Relaxed structures: MgPt2Si2

Films of MgPt2Si2 were cut with (010) or (100) faces. Each has the bulk's composition, and bare surfaces. Indices refer to the conventional cell of the ordered crystal (C2/m). The in-plane lattice was held at the bulk's, and all atoms relaxed.

MgPt2Si2 (C2/m), relaxed in r2SCAN+SOC:
{"group": "C2/m", "cell": {"a": 5.481, "b": 6.829, "c": 4.812, "beta": 114.17}, "sites": [["Mg", "2a", 0, 0, 0], ["Pt", "4h", 0, 0.2087, 0.5], ["Si", "4i", 0.105, 0.5, 0.2739]]}

The (010) surface of MgPt2Si2 (C2/m), 10.3 Å film, relaxed in r2SCAN+SOC:
15
Lattice="4.8122 0.0192 0 -2.2646 4.9911 0 0 0 22.691" pbc="T T F"
Pt 1.274 2.505 6.692
Si 1.114 0.514 7.863
Si 1.433 4.496 7.863
Mg -1.132 2.496 8.032
Pt 1.274 2.505 9.44
Pt 2.406 0.01 9.892
Mg 0 0 11.345
Si 2.636 1.969 11.345
Si -0.089 3.042 11.345
Pt 2.406 0.01 12.799
Pt 1.274 2.505 13.251
Mg -1.132 2.496 14.659
Si 1.114 0.514 14.828
Si 1.433 4.496 14.828
Pt 1.274 2.505 15.999

The (100) surface of MgPt2Si2 (C2/m), 9.9 Å film, relaxed in r2SCAN:
20
Lattice="4.8112 0 0 0 6.8501 0 0 0 21.475" pbc="T T F"
Si 1.492 0 6.715
Mg 0.333 3.425 7.001
Si 4.057 0 7.35
Pt 2.642 1.951 7.433
Pt 2.642 4.899 7.433
Si 3.393 3.425 9.165
Pt 4.806 1.42 9.338
Pt 4.806 5.43 9.338
Mg 2.35 0 9.544
Si 1.151 3.425 10.117
Si 4.559 0 11.358
Mg 3.36 3.425 11.931
Pt 0.903 2.005 12.137
Pt 0.903 4.845 12.137
Si 2.317 0 12.31
Pt 3.067 1.474 14.042
Pt 3.067 5.376 14.042
Si 1.653 3.425 14.125
Mg 0.566 0 14.474
Si 4.217 3.425 14.76

The (100) surface of MgPt2Si2 (C2/m), 9.9 Å film, relaxed in PBEsol:
20
Lattice="4.8168 0 0 0 6.8354 0 0 0 21.475" pbc="T T F"
Si 1.249 0 7.007
Mg 0.184 3.418 6.979
Si 3.799 0 7.301
Pt 2.473 1.966 7.535
Pt 2.473 4.869 7.535
Si 3.41 3.418 9.196
Pt 4.812 1.415 9.29
Pt 4.812 5.421 9.29
Mg 2.36 0 9.635
Si 1.137 3.418 10.119
Si 4.579 0 11.356
Mg 3.357 3.418 11.84
Pt 0.904 2.003 12.185
Pt 0.904 4.832 12.185
Si 2.306 0 12.278
Pt 3.243 1.451 13.94
Pt 3.243 5.384 13.94
Si 1.918 3.418 14.174
Mg 0.715 0 14.496
Si 4.468 3.418 14.468

The (100) surface of MgPt2Si2 (C2/m), 9.9 Å film, relaxed in r2SCAN+SOC:
20
Lattice="4.8122 0 0 0 6.8283 0 0 0 21.475" pbc="T T F"
Si 1.495 0 6.732
Mg 0.335 3.414 6.998
Si 4.058 0 7.342
Pt 2.649 1.95 7.437
Pt 2.649 4.878 7.437
Si 3.401 3.414 9.173
Pt 0.004 1.415 9.335
Pt 0.004 5.413 9.335
Mg 2.36 0 9.542
Si 1.16 3.414 10.118
Si 4.551 0 11.357
Mg 3.351 3.414 11.933
Pt 0.895 1.999 12.14
Pt 0.895 4.829 12.14
Si 2.31 0 12.301
Pt 3.062 1.464 14.038
Pt 3.062 5.364 14.038
Si 1.653 3.414 14.133
Mg 0.564 0 14.477
Si 4.216 3.414 14.743
